Relaxed structures: SnCu

In SnCu, every Sn atom was replaced by Ag or In. Each began in the structure of SnCu, and the atoms and the lattice relaxed within its symmetry.

SnCu (P63/mmc), relaxed in BLYP (VASP):
{"group": "P6_3/mmc", "cell": {"a": 4.318, "c": 5.222}, "sites": [["Cu", "2a", 0, 0, 0], ["Sn", "2c", "1/3", "2/3", 0.25]]}

AgCu (P63/mmc), unstable to distortion according to a learned potential, relaxed in BLYP (VASP):
{"group": "P6_3/mmc", "cell": {"a": 4.149, "c": 4.965}, "sites": [["Ag", "2c", "1/3", "2/3", 0.25], ["Cu", "2a", 0, 0, 0]]}

AgCu (P63/mmc), unstable to distortion according to a learned potential, relaxed in BEEF-vdW (VASP):
{"group": "P6_3/mmc", "cell": {"a": 4.111, "c": 4.914}, "sites": [["Ag", "2c", "1/3", "2/3", 0.25], ["Cu", "2a", 0, 0, 0]]}

AgCu (P63/mmc), unstable to distortion according to a learned potential, relaxed in SCAN (VASP):
{"group": "P6_3/mmc", "cell": {"a": 3.959, "c": 4.787}, "sites": [["Ag", "2c", "1/3", "2/3", 0.25], ["Cu", "2a", 0, 0, 0]]}

AgCu (P63/mmc), unstable to distortion according to a learned potential, relaxed in HSE06 (our DFT code):
{"group": "P6_3/mmc", "cell": {"a": 4.008, "c": 4.931}, "sites": [["Ag", "2c", "1/3", "2/3", 0.25], ["Cu", "2a", 0, 0, 0]]}

AgCu (P63/mmc), unstable to distortion according to a learned potential, relaxed in LDA (CP2K):
{"group": "P6_3/mmc", "cell": {"a": 3.912, "c": 4.731}, "sites": [["Ag", "2c", "1/3", "2/3", 0.25], ["Cu", "2a", 0, 0, 0]]}

InCu (P63/mmc), relaxed in BEEF-vdW (VASP):
{"group": "P6_3/mmc", "cell": {"a": 4.291, "c": 5.057}, "sites": [["Cu", "2a", 0, 0, 0], ["In", "2c", "1/3", "2/3", 0.25]]}

InCu (P63/mmc), relaxed in SCAN (VASP):
{"group": "P6_3/mmc", "cell": {"a": 4.175, "c": 4.853}, "sites": [["Cu", "2a", 0, 0, 0], ["In", "2c", "1/3", "2/3", 0.25]]}

InCu (P63/mmc), relaxed in HSE06 (our DFT code):
{"group": "P6_3/mmc", "cell": {"a": 4.253, "c": 4.909}, "sites": [["Cu", "2a", 0, 0, 0], ["In", "2c", "1/3", "2/3", 0.25]]}

InCu (P63/mmc), relaxed in LDA (CP2K):
{"group": "P6_3/mmc", "cell": {"a": 4.123, "c": 4.85}, "sites": [["Cu", "2a", 0, 0, 0], ["In", "2c", "1/3", "2/3", 0.25]]}

AgCu (P63/mmc), held on the lattice of SnCu, relaxed in BEEF-vdW (VASP):
{"group": "P6_3/mmc", "cell": {"a": 4.239, "c": 5.13}, "sites": [["Ag", "2c", "1/3", "2/3", 0.25], ["Cu", "2a", 0, 0, 0]]}

AgCu (P63/mmc), held on the lattice of SnCu, relaxed in SCAN (VASP):
{"group": "P6_3/mmc", "cell": {"a": 4.113, "c": 4.997}, "sites": [["Ag", "2c", "1/3", "2/3", 0.25], ["Cu", "2a", 0, 0, 0]]}

AgCu (P63/mmc), held on the lattice of SnCu, relaxed in HSE06 (our DFT code):
{"group": "P6_3/mmc", "cell": {"a": 4.163, "c": 5.04}, "sites": [["Ag", "2c", "1/3", "2/3", 0.25], ["Cu", "2a", 0, 0, 0]]}

AgCu (P63/mmc), held on the lattice of SnCu, relaxed in LDA (CP2K):
{"group": "P6_3/mmc", "cell": {"a": 4.078, "c": 4.953}, "sites": [["Ag", "2c", "1/3", "2/3", 0.25], ["Cu", "2a", 0, 0, 0]]}
